Relaxed structures: RbMnSe2

In RbMnSe2, every Se atom was replaced by S or Te. Each began in the structure of RbMnSe2, and the atoms and the lattice relaxed within its symmetry.

RbMnSe2 (I-4m2), spin-polarized, relaxed in PBEsol (VASP):
{"group": "I-4m2", "cell": {"a": 3.944, "c": 13.847}, "sites": [["Mn", "2d", 0, 0.5, 0.75], ["Rb", "2a", 0, 0, 0], ["Se", "4e", 0, 0, 0.3489]]}

RbMnSe2 (I-4m2), spin-polarized, relaxed in LDA (GPAW):
{"group": "I-4m2", "cell": {"a": 3.882, "c": 13.49}, "sites": [["Mn", "2d", 0, 0.5, 0.75], ["Rb", "2a", 0, 0, 0], ["Se", "4e", 0, 0, 0.3495]]}

RbMnSe2 (I-4m2), spin-polarized, relaxed in SCAN+rVV10 (VASP):
{"group": "I-4m2", "cell": {"a": 3.963, "c": 14.137}, "sites": [["Mn", "2d", 0, 0.5, 0.75], ["Rb", "2a", 0, 0, 0], ["Se", "4e", 0, 0, 0.351]]}

RbMnSe2 (I-4m2), spin-polarized, relaxed in SCAN (GPAW):
{"group": "I-4m2", "cell": {"a": 3.963, "c": 14.279}, "sites": [["Mn", "2d", 0, 0.5, 0.75], ["Rb", "2a", 0, 0, 0], ["Se", "4e", 0, 0, 0.3501]]}

RbMnS2 (I-4m2), spin-polarized, not the ground state, relaxed in LDA (GPAW) (doubtful):
{"group": "I-4m2", "cell": {"a": 3.615, "c": 12.663}, "sites": [["Mn", "2d", 0, 0.5, 0.75], ["Rb", "2a", 0, 0, 0], ["S", "4e", 0, 0, 0.3353]]}

RbMnS2 (I-4m2), spin-polarized, not the ground state, relaxed in SCAN+rVV10 (VASP):
{"group": "I-4m2", "cell": {"a": 3.724, "c": 13.867}, "sites": [["Mn", "2d", 0, 0.5, 0.75], ["Rb", "2a", 0, 0, 0], ["S", "4e", 0, 0, 0.3483]]}

RbMnS2 (I-4m2), spin-polarized, not the ground state, relaxed in SCAN (GPAW):
{"group": "I-4m2", "cell": {"a": 3.775, "c": 13.767}, "sites": [["Mn", "2d", 0, 0.5, 0.75], ["Rb", "2a", 0, 0, 0], ["S", "4e", 0, 0, 0.3469]]}

RbMnTe2 (I-4m2), spin-polarized, relaxed in LDA (GPAW):
{"group": "I-4m2", "cell": {"a": 4.321, "c": 13.201}, "sites": [["Mn", "2d", 0, 0.5, 0.75], ["Rb", "2a", 0, 0, 0], ["Te", "4e", 0, 0, 0.3511]]}

RbMnTe2 (I-4m2), spin-polarized, relaxed in SCAN+rVV10 (VASP):
{"group": "I-4m2", "cell": {"a": 4.322, "c": 14.707}, "sites": [["Mn", "2d", 0, 0.5, 0.75], ["Rb", "2a", 0, 0, 0], ["Te", "4e", 0, 0, 0.3529]]}

RbMnTe2 (I-4m2), spin-polarized, relaxed in SCAN (GPAW):
{"group": "I-4m2", "cell": {"a": 4.31, "c": 14.887}, "sites": [["Mn", "2d", 0, 0.5, 0.75], ["Rb", "2a", 0, 0, 0], ["Te", "4e", 0, 0, 0.3517]]}

RbMnS2 (I-4m2), held on the lattice of RbMnSe2, spin-polarized, relaxed in PBEsol (VASP):
{"group": "I-4m2", "cell": {"a": 3.944, "c": 13.846}, "sites": [["Mn", "2d", 0, 0.5, 0.75], ["Rb", "2a", 0, 0, 0], ["S", "4e", 0, 0, 0.336]]}

RbMnS2 (I-4m2), held on the lattice of RbMnSe2, spin-polarized, relaxed in LDA (GPAW):
{"group": "I-4m2", "cell": {"a": 3.883, "c": 13.483}, "sites": [["Mn", "2d", 0, 0.5, 0.75], ["Rb", "2a", 0, 0, 0], ["S", "4e", 0, 0, 0.3364]]}

RbMnS2 (I-4m2), held on the lattice of RbMnSe2, spin-polarized, relaxed in SCAN+rVV10 (VASP):
{"group": "I-4m2", "cell": {"a": 3.962, "c": 14.139}, "sites": [["Mn", "2d", 0, 0.5, 0.75], ["Rb", "2a", 0, 0, 0], ["S", "4e", 0, 0, 0.3401]]}

RbMnS2 (I-4m2), held on the lattice of RbMnSe2, spin-polarized, relaxed in SCAN (GPAW):
{"group": "I-4m2", "cell": {"a": 3.963, "c": 14.279}, "sites": [["Mn", "2d", 0, 0.5, 0.75], ["Rb", "2a", 0, 0, 0], ["S", "4e", 0, 0, 0.3395]]}
